Relaxed structures: V2O5

In V2O5, every V atom was replaced by Nb or Ta. Each began in the structure of V2O5, and the atoms and the lattice relaxed within its symmetry.

Nb2O5 (Pmmn), relaxed in PBE+D3(BJ) (VASP):
{"group": "Pmmn", "origin": 2, "cell": {"a": 3.823, "b": 12.969, "c": 3.976}, "sites": [["Nb", "4e", 0.25, 0.104, 0.0669], ["O", "2a", 0.25, 0.25, 0.0128], ["O", "4e", 0.25, 0.1017, 0.5162], ["O", "4e", 0.25, 0.5655, 0.9949]]}

Ta2O5 (Cmmm), relaxed in PBE+D3(BJ) (VASP):
{"group": "Cmmm", "cell": {"a": 3.857, "b": 13.105, "c": 3.88}, "sites": [["O", "2a", 0, 0, 0], ["O", "4i", 0, 0.315, 0], ["O", "4j", 0, 0.1488, 0.5], ["Ta", "4i", 0, 0.1457, 0]]}

Nb2O5 (Pmmn), held on the lattice of V2O5, relaxed in PBE+D3(BJ) (VASP):
{"group": "Pmmn", "origin": 2, "cell": {"a": 3.551, "b": 11.637, "c": 4.356}, "sites": [["Nb", "4e", 0.25, 0.0951, 0.1781], ["O", "2a", 0.25, 0.25, 0.0783], ["O", "4e", 0.25, 0.0984, 0.5789], ["O", "4e", 0.25, 0.5735, 0.9849]]}
